Computed properties of Sr2Zn3Al4Si (P-4m2)

The starting structure is a calculated one from the Alexandria database (agm004521684).

Method
Our DFT code relaxed the cell in r2SCAN, with our DFT code's soft PAW datasets, plane waves to 500 eV, Gaussian smearing of 0.1 eV. A copy was also relaxed with PBEsol (our DFT code) and the machine-learned potential MACE-MPA-0.

Computing times, on virtual CPUs of a shared AMD EPYC server
Method | k-points | One run
r2SCAN (our DFT code) | 8×8×3 | 53 s on 1 CPU
PBEsol (our DFT code) | 8×8×3 | 28 s on 1 CPU
mBEEF (VASP) | 8×8×3 | not given
r2SCAN+rVV10 (VASP) | 8×8×3 | not given
HSE06 (our DFT code) | 8×8×3 | 68 s on 4 CPUs
MACE-MPA-0 | n/a | under 1 s on 1 CPU
One run is the wall time to compute the 10-atom cell from scratch, at fixed geometry with those k-points, plus any analysis of its bands, orbitals and charges, which differs between methods.

The density of states is a broadened average over interpolated bands, and can be 20% or more from the value at the Fermi level itself.

Properties
Method | Formation energy (eV/atom) | Volume per atom (Å³) | Density of states at E_F (states/eV per atom) | Highest phonon at Γ (cm⁻¹)
r2SCAN | −0.296 | 20.44 | 0.29 | n/a
PBEsol | −0.272 | 19.97 | 0.30 | 334
MACE-MPA-0 | −0.251 | 20.85 | n/a | 287

It has no band gap in r2SCAN. It has none in HSE06 either.

Stability
At 0 K, PBEsol finds it unstable, with imaginary vibration at the zone centre (down to 55i cm⁻¹).

Structure
{"space_group": "P-4m2 (No. 115)", "abc_angstrom": [4.307, 4.307, 11.016], "angles": [90, 90, 90], "sites": [["Al", "1c", 0.5, 0.5, 0.5], ["Al", "1d", 0, 0, 0.5], ["Al", "2g", 0.5, 0, 0.13], ["Si", "1b", 0.5, 0.5, 0], ["Zn", "1a", 0, 0, 0], ["Zn", "2g", 0.5, 0, 0.3629], ["Sr", "2g", 0, 0.5, 0.2449]]}